Be3In (P-6m2)

Be3In was modelled from Be3Al (P-6m2; itself made from Be by substitution) by replacing Al by In.

Method
PBEsol: plane-wave DFT, gave the structure
PET-OMAD-S: machine-learned potential, relaxed for itself
r2SCAN: meta-GGA DFT, relaxed for itself

Computing times, on virtual CPUs of a shared Intel Xeon (Granite Rapids) server
Method | k-points | One run
PBEsol | 16×16×4 | 19 s on 1 CPU
r2SCAN | 16×16×4 | 11 s on 1 CPU
PET-OMAD-S | n/a | under 1 s on 1 CPU
One run is the wall time to compute the 4-atom cell from scratch, at fixed geometry with those k-points, plus any analysis of its bands, orbitals and charges, which differs between methods.

A machine-learned potential finds that this structure, once disturbed, distorts and gains at least 425 meV per atom. The density of states is a broadened average over interpolated bands, and can be 20% or more from the value at the Fermi level itself. The Fermi velocity is from interpolated bands, which at times puts it 10 to 20% too low.

Structure
data_Be3In
_symmetry_space_group_name_H-M 'P-6m2'
_symmetry_Int_Tables_number 187
_cell_length_a 2.833
_cell_length_b 2.833
_cell_length_c 7.617
_cell_angle_alpha 90
_cell_angle_beta 90
_cell_angle_gamma 120
loop_
_atom_site_label
_atom_site_fract_x
_atom_site_fract_y
_atom_site_fract_z
Be1 0.6667 0.3333 0
Be2 0 0 0.2002
In1 0.6667 0.3333 0.5

Stability
At 0 K, PBEsol finds it unstable against strain. In PBEsol it is unstable against its elements.

Properties
Formation energy (eV/atom): PBEsol gives 0.665, PET-OMAD-S gives 0.634, r2SCAN gives 0.696
Volume per atom (Å³): PBEsol gives 13.24, PET-OMAD-S gives 13.13, r2SCAN gives 13.43
Density of states at E_F (states/eV per atom): PBEsol gives 0.31, r2SCAN gives 0.30
Highest phonon at Γ (cm⁻¹): PBEsol gives 598, PET-OMAD-S gives 591
Mean Fermi velocity (10⁵ m/s): PBEsol gives 8.1, r2SCAN gives 8.8

It has no band gap in PBEsol.